Relaxed structures: HgZnSe2

Films of HgZnSe2 with (11-20) faces were cut to different thicknesses. Each has the bulk's composition, and bare surfaces. The in-plane lattice was held at the bulk's, and all atoms relaxed.

The (11-20) surface of HgZnSe2 (P3m1), 4.2 Å film, relaxed in PBE (Quantum ESPRESSO):
8
Lattice="6.9961 0 0 0 7.3119 0 0 0 15.1136" pbc="T T F"
Se 1.143 6.181 6.193
Se 4.387 1.12 6.463
Zn 3.335 6.373 7.194
Hg 6.877 0.949 7.29
Hg 6.877 4.605 7.824
Zn 3.335 2.717 7.919
Se 4.387 4.776 8.651
Se 1.143 2.525 8.921

The (11-20) surface of HgZnSe2 (P3m1), 6.3 Å film, relaxed in PBE (Quantum ESPRESSO):
12
Lattice="6.9961 0 0 0 7.3119 0 0 0 17.2272" pbc="T T F"
Se 1.115 5.931 6.245
Se 4.269 1.365 6.47
Hg 6.761 0.763 6.814
Zn 3.322 6.519 7.023
Se 1.063 2.377 8.614
Zn 3.588 2.443 8.614
Se 4.386 4.942 8.614
Hg 0.256 4.952 8.614
Zn 3.322 6.519 10.204
Hg 6.761 0.763 10.413
Se 4.269 1.365 10.757
Se 1.115 5.931 10.983

The (11-20) surface of HgZnSe2 (P3m1), 8.5 Å film, relaxed in PBE (Quantum ESPRESSO):
16
Lattice="6.9961 0 0 0 7.3119 0 0 0 19.3408" pbc="T T F"
Se 1.111 5.999 6.153
Se 4.267 1.303 6.525
Hg 6.772 0.783 6.939
Zn 3.271 6.489 7.112
Hg 0.096 4.912 8.365
Zn 3.571 2.447 8.593
Se 4.343 4.902 8.646
Se 1.055 2.412 8.66
Se 4.343 1.246 10.695
Se 1.055 6.068 10.681
Zn 3.571 6.103 10.748
Hg 0.096 1.256 10.976
Zn 3.271 2.833 12.229
Hg 6.772 4.439 12.401
Se 4.267 4.959 12.816
Se 1.111 2.343 13.188
